Relaxed structures: Mg4Y5Ag

One point defect at a time was put into Mg4Y5Ag: Mg vacancy (8-fold site); Y vacancy (site 2 of 3). The perfect cell has 40 atoms. Its lattice was held, and the atoms relaxed.

Mg4Y5Ag (P4/mmm), relaxed in r2SCAN:
{"group": "P4/mmm", "cell": {"a": 3.777, "c": 18.81}, "sites": [["Ag", "1d", 0.5, 0.5, 0.5], ["Mg", "2h", 0.5, 0.5, 0.1024], ["Mg", "2h", 0.5, 0.5, 0.3043], ["Y", "1a", 0, 0, 0], ["Y", "2g", 0, 0, 0.2046], ["Y", "2g", 0, 0, 0.4079]]}

Mg4Y5Ag (P4/mmm), relaxed in PBEsol:
{"group": "P4/mmm", "cell": {"a": 3.724, "c": 18.532}, "sites": [["Ag", "1d", 0.5, 0.5, 0.5], ["Mg", "2h", 0.5, 0.5, 0.1027], ["Mg", "2h", 0.5, 0.5, 0.3044], ["Y", "1a", 0, 0, 0], ["Y", "2g", 0, 0, 0.205], ["Y", "2g", 0, 0, 0.4076]]}

Mg4Y5Ag (P4/mmm), relaxed in r2SCAN+D3(BJ)-ATM:
{"group": "P4/mmm", "cell": {"a": 3.76, "c": 18.685}, "sites": [["Ag", "1d", 0.5, 0.5, 0.5], ["Mg", "2h", 0.5, 0.5, 0.1024], ["Mg", "2h", 0.5, 0.5, 0.3042], ["Y", "1a", 0, 0, 0], ["Y", "2g", 0, 0, 0.2046], ["Y", "2g", 0, 0, 0.4076]]}

A neutral Mg vacancy (8-fold site) in Mg4Y5Ag (P4/mmm), 40-atom cell, relaxed in r2SCAN:
{"group": "I4mm", "cell": {"a": 7.555, "c": 37.621}, "sites": [["Ag", "2a", 0, 0, 0.4983], ["Ag", "2a", 0, 0, 0.9998], ["Ag", "4b", 0, 0.5, 0], ["Mg", "2a", 0, 0, 0.0989], ["Mg", "2a", 0, 0, 0.1969], ["Mg", "2a", 0, 0, 0.4042], ["Mg", "2a", 0, 0, 0.5979], ["Mg", "2a", 0, 0, 0.7008], ["Mg", "2a", 0, 0, 0.8012], ["Mg", "2a", 0, 0, 0.9002], ["Mg", "4b", 0, 0.5, 0.0981], ["Mg", "4b", 0, 0.5, 0.1997], ["Mg", "4b", 0, 0.5, 0.3011], ["Mg", "4b", 0, 0.5, 0.4012], ["Y", "8c", 0.2456, 0.2456, 0.3513], ["Y", "8c", 0.2468, 0.2468, 0.2508], ["Y", "8c", 0.2476, 0.2476, 0.6483], ["Y", "8c", 0.2479, 0.2479, 0.9536], ["Y", "8c", 0.2493, 0.2493, 0.0461]]}

A neutral Mg vacancy (8-fold site) in Mg4Y5Ag (P4/mmm), 40-atom cell, relaxed in PBEsol:
{"group": "I4mm", "cell": {"a": 7.448, "c": 37.065}, "sites": [["Ag", "2a", 0, 0, 0], ["Ag", "2a", 0, 0, 0.4985], ["Ag", "4b", 0, 0.5, 0.4998], ["Mg", "2a", 0, 0, 0.0987], ["Mg", "2a", 0, 0, 0.1969], ["Mg", "2a", 0, 0, 0.4043], ["Mg", "2a", 0, 0, 0.5977], ["Mg", "2a", 0, 0, 0.7009], ["Mg", "2a", 0, 0, 0.8014], ["Mg", "2a", 0, 0, 0.8999], ["Mg", "4b", 0, 0.5, 0.098], ["Mg", "4b", 0, 0.5, 0.1997], ["Mg", "4b", 0, 0.5, 0.3012], ["Mg", "4b", 0, 0.5, 0.4012], ["Y", "8c", 0.2453, 0.2453, 0.3515], ["Y", "8c", 0.2465, 0.2465, 0.2508], ["Y", "8c", 0.2473, 0.2473, 0.6482], ["Y", "8c", 0.2476, 0.2476, 0.9534], ["Y", "8c", 0.2496, 0.2496, 0.0461]]}

A neutral Mg vacancy (8-fold site) in Mg4Y5Ag (P4/mmm), 40-atom cell, relaxed in r2SCAN+D3(BJ)-ATM:
{"group": "I4mm", "cell": {"a": 7.521, "c": 37.37}, "sites": [["Ag", "2a", 0, 0, 0.4983], ["Ag", "2a", 0, 0, 0.9999], ["Ag", "4b", 0, 0.5, 0.5], ["Mg", "2a", 0, 0, 0.099], ["Mg", "2a", 0, 0, 0.1968], ["Mg", "2a", 0, 0, 0.4043], ["Mg", "2a", 0, 0, 0.5979], ["Mg", "2a", 0, 0, 0.7009], ["Mg", "2a", 0, 0, 0.8012], ["Mg", "2a", 0, 0, 0.8999], ["Mg", "4b", 0, 0.5, 0.0981], ["Mg", "4b", 0, 0.5, 0.1997], ["Mg", "4b", 0, 0.5, 0.3011], ["Mg", "4b", 0, 0.5, 0.4012], ["Y", "8c", 0.2451, 0.2451, 0.3512], ["Y", "8c", 0.2463, 0.2463, 0.2508], ["Y", "8c", 0.2474, 0.2474, 0.6483], ["Y", "8c", 0.2477, 0.2477, 0.9535], ["Y", "8c", 0.2493, 0.2493, 0.0462]]}

A neutral Y vacancy (site 2 of 3) in Mg4Y5Ag (P4/mmm), 40-atom cell, relaxed in r2SCAN:
{"group": "I4mm", "cell": {"a": 7.555, "c": 37.621}, "sites": [["Ag", "8c", 0.2444, 0.2444, 0.7498], ["Mg", "8c", 0.2287, 0.2287, 0.1495], ["Mg", "8c", 0.2319, 0.2319, 0.0538], ["Mg", "8c", 0.2435, 0.2435, 0.4491], ["Mg", "8c", 0.2484, 0.2484, 0.8478], ["Y", "2a", 0, 0, 0.2075], ["Y", "2a", 0, 0, 0.2966], ["Y", "2a", 0, 0, 0.3972], ["Y", "2a", 0, 0, 0.5039], ["Y", "2a", 0, 0, 0.603], ["Y", "2a", 0, 0, 0.7006], ["Y", "2a", 0, 0, 0.7953], ["Y", "2a", 0, 0, 0.8986], ["Y", "2a", 0, 0, 0.9965], ["Y", "4b", 0, 0.5, 0.0011], ["Y", "4b", 0, 0.5, 0.1024], ["Y", "4b", 0, 0.5, 0.2024], ["Y", "4b", 0, 0.5, 0.2955], ["Y", "4b", 0, 0.5, 0.398]]}

A neutral Y vacancy (site 2 of 3) in Mg4Y5Ag (P4/mmm), 40-atom cell, relaxed in PBEsol:
{"group": "I4mm", "cell": {"a": 7.448, "c": 37.065}, "sites": [["Ag", "8c", 0.2432, 0.2432, 0.7497], ["Mg", "8c", 0.228, 0.228, 0.1493], ["Mg", "8c", 0.2311, 0.2311, 0.0539], ["Mg", "8c", 0.2431, 0.2431, 0.4491], ["Mg", "8c", 0.2485, 0.2485, 0.8478], ["Y", "2a", 0, 0, 0.2077], ["Y", "2a", 0, 0, 0.2966], ["Y", "2a", 0, 0, 0.3971], ["Y", "2a", 0, 0, 0.5041], ["Y", "2a", 0, 0, 0.6029], ["Y", "2a", 0, 0, 0.7003], ["Y", "2a", 0, 0, 0.7956], ["Y", "2a", 0, 0, 0.8988], ["Y", "2a", 0, 0, 0.9962], ["Y", "4b", 0, 0.5, 0.0011], ["Y", "4b", 0, 0.5, 0.1024], ["Y", "4b", 0, 0.5, 0.2024], ["Y", "4b", 0, 0.5, 0.2956], ["Y", "4b", 0, 0.5, 0.398]]}

A neutral Y vacancy (site 2 of 3) in Mg4Y5Ag (P4/mmm), 40-atom cell, relaxed in r2SCAN+D3(BJ)-ATM:
{"group": "I4mm", "cell": {"a": 7.521, "c": 37.37}, "sites": [["Ag", "8c", 0.2441, 0.2441, 0.7498], ["Mg", "8c", 0.2278, 0.2278, 0.1493], ["Mg", "8c", 0.231, 0.231, 0.0539], ["Mg", "8c", 0.2433, 0.2433, 0.4491], ["Mg", "8c", 0.2484, 0.2484, 0.8478], ["Y", "2a", 0, 0, 0.2075], ["Y", "2a", 0, 0, 0.2967], ["Y", "2a", 0, 0, 0.3973], ["Y", "2a", 0, 0, 0.5041], ["Y", "2a", 0, 0, 0.603], ["Y", "2a", 0, 0, 0.7003], ["Y", "2a", 0, 0, 0.7955], ["Y", "2a", 0, 0, 0.8987], ["Y", "2a", 0, 0, 0.9964], ["Y", "4b", 0, 0.5, 0.0011], ["Y", "4b", 0, 0.5, 0.1024], ["Y", "4b", 0, 0.5, 0.2023], ["Y", "4b", 0, 0.5, 0.2956], ["Y", "4b", 0, 0.5, 0.3981]]}
